Computed properties of Y4HfZrP6 (Cmmm)

This crystal was modelled from Y2ZrN3 (I4/mmm) by replacing N by P, then replacing 50% of the Zr by Hf in an ordered pattern.

Method
r2SCAN: meta-GGA DFT (our DFT code), gave the structure
HSE06: hybrid DFT (our DFT code), relaxed for itself
PBEsol: plane-wave DFT (our DFT code), relaxed for itself
HISS+SOC: hybrid DFT (our DFT code), relaxed for itself

Computing times, on virtual CPUs of a shared AMD EPYC server
Method | k-points | One run
r2SCAN (our DFT code) | 6×6×6 | 93 s on 1 CPU
PBEsol (our DFT code) | 6×6×6 | 54 s on 1 CPU
rSCAN (VASP) | 6×6×6 | not given
HISS+SOC (our DFT code) | 6×6×6 | 3.9 min on 16 CPUs
HSE06 (our DFT code) | 6×6×6 | 50 s on 8 CPUs
One run is the wall time to compute the 12-atom cell from scratch, at fixed geometry with those k-points, plus any analysis of its bands, orbitals and charges, which differs between methods.

The formation energy's elemental references include orthorhombic P. HSE06 tends to make a metal's bands too wide and its moments too large, so a GGA is often nearer to measurement. HISS+SOC tends to make a metal's bands too wide and its moments too large, so a GGA is often nearer to measurement. HISS is a doubly range-separated hybrid on PBE, with exact exchange only at middle range. The density of states is a broadened average over interpolated bands, and can be 20% or more from the value at the Fermi level itself.

Structure
The crystal is orthorhombic (Cmmm). Its primitive cell in POSCAR format:
Y4HfZrP6
1.0
3.911 3.911 0
3.9104 -3.9104 0
1.9555 1.9555 -8.266
P Y Hf Zr
6 4 1 1
Direct
0.5 0 0
0 0.5 0
0.1599 0 0.6801
0.6619 0.5 0.6762
0.3381 0.5 0.3238
0.8401 0 0.3199
0.3334 0 0.3332
0.8331 0.5 0.3337
0.1669 0.5 0.6663
0.6666 0 0.6668
0 0 0
0.5 0.5 0

Properties
Property | r2SCAN | HSE06 | PBEsol | HISS+SOC
Formation energy (eV/atom) | −1.716 | −1.701 | −1.566 | n/a
Volume per atom (Å³) | 21.07 | 20.84 | 20.30 | 20.80
Bulk modulus (GPa) | n/a | 109 | 110 | n/a
Density of states within 0.4 eV of E_F (states/eV per atom) | 0.25 | 0.22 | 0.26 | 0.21
Shear modulus (GPa) | n/a | 76 | 73 | n/a
Debye temperature from elasticity (K) | n/a | 449 | 439 | n/a

It has no band gap in r2SCAN. It has none in HISS+SOC or HSE06 either.

Stability
At 0 K, r2SCAN finds no imaginary vibration at the zone centre.